Relaxed structures: AlF3

In AlF3, one Al atom in 8 was replaced by Mg, Si or Ga. All runs used one cell of 32 atoms, in which the atoms and the lattice relaxed.

Si substituting for Al in AlF3 (R-3c), 1 in 8, spin-polarized, relaxed in r2SCAN (VASP) (doubtful):
{"group": "R-3", "cell": {"a": 9.79, "c": 12.559}, "sites": [["Al", "3b", 0, 0, 0.5], ["Al", "9d", 0, 0.5, 0.5], ["Al", "9e", 0, 0.5, 0], ["F", "18f", 0.0031, 0.2074, 0.2473], ["F", "18f", 0.005, 0.2966, 0.7454], ["F", "18f", 0.03, 0.1696, 0.9135], ["F", "18f", 0.0449, 0.8774, 0.4172], ["Si", "3a", 0, 0, 0]]}

Si substituting for Al in AlF3 (R-3c), 1 in 8, spin-polarized, relaxed in PBEsol (GPAW):
{"group": "R-3", "cell": {"a": 9.889, "c": 12.676}, "sites": [["Al", "3b", 0, 0, 0.5], ["Al", "9d", 0, 0.5, 0.5], ["Al", "9e", 0, 0.5, 0], ["F", "18f", 0.003, 0.2081, 0.2474], ["F", "18f", 0.0049, 0.2959, 0.7456], ["F", "18f", 0.031, 0.1687, 0.9138], ["F", "18f", 0.0452, 0.8778, 0.4172], ["Si", "3a", 0, 0, 0]]}
